Relaxed structures: TaSiC2

One point defect at a time was put into TaSiC2: Si vacancy; C-on-Si antisite; Ta interstitial. The perfect cell has 36 atoms. Its lattice was held, and the atoms relaxed.

A neutral Si vacancy in TaSiC2 (P3m1), 36-atom cell, relaxed in PBE (Quantum ESPRESSO):
{"group": "R3m", "cell": {"a": 9.65, "c": 16.652}, "sites": [["C", "3a", 0, 0, 0.2242], ["C", "3a", 0, 0, 0.5843], ["C", "3a", 0, 0, 0.8959], ["C", "9b", 0.0693, 0.5346, 0.0635], ["C", "9b", 0.1088, 0.5544, 0.4175], ["C", "9b", 0.1099, 0.555, 0.7425], ["C", "18c", 0.0021, 0.3301, 0.5592], ["Si", "3a", 0, 0, 0.1088], ["Si", "3a", 0, 0, 0.7794], ["Si", "18c", 0.0001, 0.334, 0.1099], ["Ta", "9b", 0.1069, 0.5535, 0.2879], ["Ta", "9b", 0.1091, 0.5545, 0.6107], ["Ta", "9b", 0.1099, 0.5549, 0.9444]]}

A neutral C-on-Si antisite in TaSiC2 (P3m1), 36-atom cell, relaxed in PBE (Quantum ESPRESSO):
{"group": "R3m", "cell": {"a": 9.65, "c": 16.652}, "sites": [["C", "3a", 0, 0, 0.2256], ["C", "3a", 0, 0, 0.446], ["C", "3a", 0, 0, 0.5376], ["C", "3a", 0, 0, 0.9129], ["C", "9b", 0.0984, 0.1967, 0.4128], ["C", "9b", 0.1059, 0.553, 0.4126], ["C", "9b", 0.11, 0.555, 0.7448], ["C", "18c", 0.0041, 0.3357, 0.2285], ["Si", "3a", 0, 0, 0.1105], ["Si", "3a", 0, 0, 0.7427], ["Si", "18c", 0.0062, 0.3381, 0.1119], ["Ta", "9b", 0.1038, 0.2077, 0.6103], ["Ta", "9b", 0.1054, 0.5527, 0.6144], ["Ta", "9b", 0.1091, 0.2182, 0.2823]]}

A neutral Ta interstitial in TaSiC2 (P3m1), 36-atom cell, relaxed in PBE (Quantum ESPRESSO):
{"group": "R3m", "cell": {"a": 9.65, "c": 16.652}, "sites": [["C", "9b", 0.0982, 0.5491, 0.7733], ["C", "9b", 0.1052, 0.5526, 0.1208], ["C", "9b", 0.1062, 0.2124, 0.7794], ["C", "9b", 0.2112, 0.4224, 0.9544], ["C", "9b", 0.2143, 0.1071, 0.6319], ["C", "9b", 0.2211, 0.4422, 0.6367], ["Si", "9b", 0.0769, 0.5385, 0.0134], ["Si", "9b", 0.1086, 0.2172, 0.9947], ["Si", "9b", 0.1095, 0.2191, 0.6667], ["Ta", "3a", 0, 0, 0.2757], ["Ta", "9b", 0.214, 0.107, 0.8407], ["Ta", "9b", 0.2203, 0.1102, 0.1544], ["Ta", "9b", 0.2221, 0.4441, 0.1699]]}
